Triclinic Cu4Zn2Ge2S4TeSe3 from first principles

This crystal was derived from Cu2ZnGeS2Te2 (C2) by replacing 75% of the Te by Se in an ordered pattern.

The geometry is from HSE06 (420 eV cutoff). Single-point runs followed with the hybrid HISS+SOC. Values from r2SCAN and the machine-learned potential PET-OMAD-S follow a separate relaxation.

Computing times, on virtual CPUs of a shared AMD EPYC server
Method | k-points | One run
HSE06 | 4×4×3 | 5.7 min on 4 CPUs
r2SCAN | 4×4×3 | 2.1 min on 2 CPUs
HISS+SOC | 2×2×2 | 7.6 min on 4 CPUs
PET-OMAD-S | n/a | under 1 s on 1 CPU
One run is the wall time to compute the 16-atom cell from scratch, at fixed geometry with those k-points, plus any analysis of its bands, orbitals and charges, which differs between methods.

The formation energy's elemental references include the S8 molecule. HISS is a doubly range-separated hybrid on PBE, with exact exchange only at middle range.

Triclinic, P1 (No. 1), with a = 6.754 Å, b = 6.788 Å, c = 7.815 Å, α = 89.5°, β = 89.7°, γ = 69.9°
S (0.615, 0.630, 0.747), (0.115, 0.132, 0.257), (0.133, 0.630, 0.993), (0.630, 0.126, 0.496)
Cu (0.212, 0.272, 0.015), (0.739, 0.766, 0.514), (0.773, 0.710, 0.985), (0.268, 0.238, 0.487)
Zn (0.748, 0.258, 0.736), (0.249, 0.757, 0.247)
Ge (0.257, 0.745, 0.756), (0.759, 0.245, 0.266)
Se (0.643, 0.618, 0.255), (0.140, 0.120, 0.749), (0.125, 0.621, 0.512)
Te (0.615, 0.111, 0.008)

Method | Band gap (eV) | Formation energy (eV/atom) | Volume per atom (Å³) | Bulk modulus (GPa)
HSE06 | 0.99 | −0.497 | 21.03 | n/a
r2SCAN | 0.19 | −0.461 | 20.68 | n/a
HISS+SOC | 1.38 | n/a | n/a | n/a
PET-OMAD-S | n/a | −0.377 | 20.25 | 71

In HSE06 the gap is direct in this ordered cell.

At 0 K, PET-OMAD-S finds no imaginary vibration in a supercell of 64 atoms. Its HSE06 energy of mixing from Cu2ZnGeS2Te2 and Cu2ZnGeS2Se2 in the C2 structure is +6 meV/atom.